Relaxed structures: Ti2Sn

In Ti2Sn, one Sn atom in 12 was replaced by Si or Ag. All runs used one cell of 36 atoms, in which the atoms and the lattice relaxed.

Ti2Sn (P63/mmc), relaxed in r2SCAN+D3(BJ)+SOC:
{"group": "P6_3/mmc", "cell": {"a": 4.699, "c": 5.577}, "sites": [["Sn", "2c", "1/3", "2/3", 0.25], ["Ti", "2a", 0, 0, 0], ["Ti", "2d", "1/3", "2/3", 0.75]]}

Si substituting for Sn in Ti2Sn (P63/mmc), 1 in 12, relaxed in r2SCAN:
{"group": "P-62m", "cell": {"a": 8.153, "c": 11.192}, "sites": [["Si", "1a", 0, 0, 0], ["Sn", "1b", 0, 0, 0.5], ["Sn", "2c", "1/3", "2/3", 0], ["Sn", "2d", "1/3", "2/3", 0.5], ["Sn", "6i", 0, 0.3342, 0.2499], ["Ti", "2e", 0, 0, 0.2359], ["Ti", "3f", 0, 0.3196, 0], ["Ti", "3g", 0, 0.3334, 0.5], ["Ti", "4h", "1/3", "2/3", 0.2504], ["Ti", "6i", 0, 0.6691, 0.3737], ["Ti", "6i", 0, 0.6721, 0.1226]]}

Si substituting for Sn in Ti2Sn (P63/mmc), 1 in 12, relaxed in PBEsol:
{"group": "P-62m", "cell": {"a": 8.089, "c": 11.087}, "sites": [["Si", "1a", 0, 0, 0], ["Sn", "1b", 0, 0, 0.5], ["Sn", "2c", "1/3", "2/3", 0], ["Sn", "2d", "1/3", "2/3", 0.5], ["Sn", "6i", 0, 0.3341, 0.2499], ["Ti", "2e", 0, 0, 0.2356], ["Ti", "3f", 0, 0.3192, 0], ["Ti", "3g", 0, 0.3335, 0.5], ["Ti", "4h", "1/3", "2/3", 0.2505], ["Ti", "6i", 0, 0.6689, 0.3739], ["Ti", "6i", 0, 0.6719, 0.1227]]}

Si substituting for Sn in Ti2Sn (P63/mmc), 1 in 12, relaxed in r2SCAN+D3(BJ)+SOC:
{"group": "P-62m", "cell": {"a": 8.098, "c": 11.108}, "sites": [["Si", "1a", 0, 0, 0], ["Sn", "1b", 0, 0, 0.5], ["Sn", "2c", "1/3", "2/3", 0], ["Sn", "2d", "1/3", "2/3", 0.5], ["Sn", "6i", 0, 0.3342, 0.2499], ["Ti", "2e", 0, 0, 0.2365], ["Ti", "3f", 0, 0.32, 0], ["Ti", "3g", 0, 0.3334, 0.5], ["Ti", "4h", "1/3", "2/3", 0.2504], ["Ti", "6i", 0, 0.6691, 0.3737], ["Ti", "6i", 0, 0.6719, 0.1226]]}

Si substituting for Sn in Ti2Sn (P63/mmc), 1 in 12, relaxed in HSE06:
{"group": "P-62m", "cell": {"a": 8.117, "c": 11.15}, "sites": [["Si", "1a", 0, 0, 0], ["Sn", "1b", 0, 0, 0.5], ["Sn", "2c", "1/3", "2/3", 0], ["Sn", "2d", "1/3", "2/3", 0.5], ["Sn", "6i", 0, 0.3345, 0.2499], ["Ti", "2e", 0, 0, 0.2369], ["Ti", "3f", 0, 0.32, 0], ["Ti", "3g", 0, 0.3329, 0.5], ["Ti", "4h", "1/3", "2/3", 0.2503], ["Ti", "6i", 0, 0.6697, 0.3733], ["Ti", "6i", 0, 0.6726, 0.1222]]}

Ag substituting for Sn in Ti2Sn (P63/mmc), 1 in 12, relaxed in r2SCAN:
{"group": "P-62m", "cell": {"a": 8.173, "c": 11.262}, "sites": [["Ag", "1a", 0, 0, 0], ["Sn", "1b", 0, 0, 0.5], ["Sn", "2c", "1/3", "2/3", 0], ["Sn", "2d", "1/3", "2/3", 0.5], ["Sn", "6i", 0, 0.3319, 0.2492], ["Ti", "2e", 0, 0, 0.2475], ["Ti", "3f", 0, 0.3225, 0], ["Ti", "3g", 0, 0.3332, 0.5], ["Ti", "4h", "1/3", "2/3", 0.2509], ["Ti", "6i", 0, 0.6656, 0.1275], ["Ti", "6i", 0, 0.6677, 0.376]]}

Ag substituting for Sn in Ti2Sn (P63/mmc), 1 in 12, relaxed in PBEsol:
{"group": "P-62m", "cell": {"a": 8.114, "c": 11.134}, "sites": [["Ag", "1a", 0, 0, 0], ["Sn", "1b", 0, 0, 0.5], ["Sn", "2c", "1/3", "2/3", 0], ["Sn", "2d", "1/3", "2/3", 0.5], ["Sn", "6i", 0, 0.3321, 0.2494], ["Ti", "2e", 0, 0, 0.2468], ["Ti", "3f", 0, 0.3225, 0], ["Ti", "3g", 0, 0.3331, 0.5], ["Ti", "4h", "1/3", "2/3", 0.2506], ["Ti", "6i", 0, 0.6663, 0.1273], ["Ti", "6i", 0, 0.6676, 0.3756]]}

Ag substituting for Sn in Ti2Sn (P63/mmc), 1 in 12, relaxed in r2SCAN+D3(BJ)+SOC:
{"group": "P-62m", "cell": {"a": 8.119, "c": 11.179}, "sites": [["Ag", "1a", 0, 0, 0], ["Sn", "1b", 0, 0, 0.5], ["Sn", "2c", "1/3", "2/3", 0], ["Sn", "2d", "1/3", "2/3", 0.5], ["Sn", "6i", 0, 0.332, 0.2493], ["Ti", "2e", 0, 0, 0.2473], ["Ti", "3f", 0, 0.3227, 0], ["Ti", "3g", 0, 0.3332, 0.5], ["Ti", "4h", "1/3", "2/3", 0.2509], ["Ti", "6i", 0, 0.6657, 0.1274], ["Ti", "6i", 0, 0.6677, 0.3759]]}

Ag substituting for Sn in Ti2Sn (P63/mmc), 1 in 12, relaxed in HSE06:
{"group": "P-62m", "cell": {"a": 8.129, "c": 11.267}, "sites": [["Ag", "1a", 0, 0, 0], ["Sn", "1b", 0, 0, 0.5], ["Sn", "2c", "1/3", "2/3", 0], ["Sn", "2d", "1/3", "2/3", 0.5], ["Sn", "6i", 0, 0.332, 0.2488], ["Ti", "2e", 0, 0, 0.2494], ["Ti", "3f", 0, 0.3234, 0], ["Ti", "3g", 0, 0.3331, 0.5], ["Ti", "4h", "1/3", "2/3", 0.2509], ["Ti", "6i", 0, 0.6653, 0.1279], ["Ti", "6i", 0, 0.6684, 0.3764]]}
